Relaxed structures: Ta4WC5

Biaxial strain was applied to Ta4WC5 in the (0001) plane. Positive strain is tensile. Indices refer to the conventional cell of the ordered crystal (R-3m). On the cubic axes of the simpler crystal in which Ta and W aren't told apart, (0001) is of the type {111}. The atoms and the rest of the lattice relaxed, so that the only stress is the imposed one.

Ta4WC5 (R-3m), -1.5% biaxial strain in the (0001) plane, relaxed in PBE (VASP):
{"group": "R-3m", "cell": {"a": 3.107, "c": 39.066}, "sites": [["C", "3a", 0, 0, 0], ["C", "6c", 0, 0, 0.199], ["C", "6c", 0, 0, 0.4007], ["Ta", "6c", 0, 0, 0.1005], ["Ta", "6c", 0, 0, 0.2997], ["W", "3b", 0, 0, 0.5]]}

Ta4WC5 (R-3m), -1.5% biaxial strain in the (0001) plane, relaxed in r2SCAN (VASP):
{"group": "R-3m", "cell": {"a": 3.098, "c": 38.929}, "sites": [["C", "3a", 0, 0, 0], ["C", "6c", 0, 0, 0.1991], ["C", "6c", 0, 0, 0.4008], ["Ta", "6c", 0, 0, 0.1006], ["Ta", "6c", 0, 0, 0.2997], ["W", "3b", 0, 0, 0.5]]}

Ta4WC5 (R-3m), -0.75% biaxial strain in the (0001) plane, relaxed in PBE (VASP):
{"group": "R-3m", "cell": {"a": 3.13, "c": 38.819}, "sites": [["C", "3a", 0, 0, 0], ["C", "6c", 0, 0, 0.199], ["C", "6c", 0, 0, 0.4007], ["Ta", "6c", 0, 0, 0.1007], ["Ta", "6c", 0, 0, 0.2997], ["W", "3b", 0, 0, 0.5]]}

Ta4WC5 (R-3m), -0.75% biaxial strain in the (0001) plane, relaxed in r2SCAN (VASP):
{"group": "R-3m", "cell": {"a": 3.122, "c": 38.685}, "sites": [["C", "3a", 0, 0, 0], ["C", "6c", 0, 0, 0.199], ["C", "6c", 0, 0, 0.4008], ["Ta", "6c", 0, 0, 0.1008], ["Ta", "6c", 0, 0, 0.2998], ["W", "3b", 0, 0, 0.5]]}

Ta4WC5 (R-3m), +0.75% biaxial strain in the (0001) plane, relaxed in PBE (VASP):
{"group": "R-3m", "cell": {"a": 3.178, "c": 38.344}, "sites": [["C", "3a", 0, 0, 0], ["C", "6c", 0, 0, 0.1989], ["C", "6c", 0, 0, 0.4008], ["Ta", "6c", 0, 0, 0.1009], ["Ta", "6c", 0, 0, 0.2998], ["W", "3b", 0, 0, 0.5]]}

Ta4WC5 (R-3m), +0.75% biaxial strain in the (0001) plane, relaxed in r2SCAN (VASP):
{"group": "R-3m", "cell": {"a": 3.169, "c": 38.218}, "sites": [["C", "3a", 0, 0, 0], ["C", "6c", 0, 0, 0.199], ["C", "6c", 0, 0, 0.4009], ["Ta", "6c", 0, 0, 0.1011], ["Ta", "6c", 0, 0, 0.2999], ["W", "3b", 0, 0, 0.5]]}

Ta4WC5 (R-3m), +1.5% biaxial strain in the (0001) plane, relaxed in PBE (VASP):
{"group": "R-3m", "cell": {"a": 3.201, "c": 38.116}, "sites": [["C", "3a", 0, 0, 0], ["C", "6c", 0, 0, 0.1989], ["C", "6c", 0, 0, 0.4008], ["Ta", "6c", 0, 0, 0.101], ["Ta", "6c", 0, 0, 0.2999], ["W", "3b", 0, 0, 0.5]]}

Ta4WC5 (R-3m), +1.5% biaxial strain in the (0001) plane, relaxed in r2SCAN (VASP):
{"group": "R-3m", "cell": {"a": 3.193, "c": 38.003}, "sites": [["C", "3a", 0, 0, 0], ["C", "6c", 0, 0, 0.199], ["C", "6c", 0, 0, 0.4009], ["Ta", "6c", 0, 0, 0.1012], ["Ta", "6c", 0, 0, 0.2999], ["W", "3b", 0, 0, 0.5]]}

Ta4WC5 (R-3m), +1.5% biaxial strain in the (0001) plane, other dimensions held, relaxed in PBE (VASP):
{"group": "R-3m", "cell": {"a": 3.201, "c": 38.576}, "sites": [["C", "3a", 0, 0, 0], ["C", "6c", 0, 0, 0.1989], ["C", "6c", 0, 0, 0.4008], ["Ta", "6c", 0, 0, 0.101], ["Ta", "6c", 0, 0, 0.2998], ["W", "3b", 0, 0, 0.5]]}

Ta4WC5 (R-3m), +1.5% biaxial strain in the (0001) plane, other dimensions held, relaxed in r2SCAN (VASP):
{"group": "R-3m", "cell": {"a": 3.193, "c": 38.451}, "sites": [["C", "3a", 0, 0, 0], ["C", "6c", 0, 0, 0.199], ["C", "6c", 0, 0, 0.4009], ["Ta", "6c", 0, 0, 0.1012], ["Ta", "6c", 0, 0, 0.2999], ["W", "3b", 0, 0, 0.5]]}
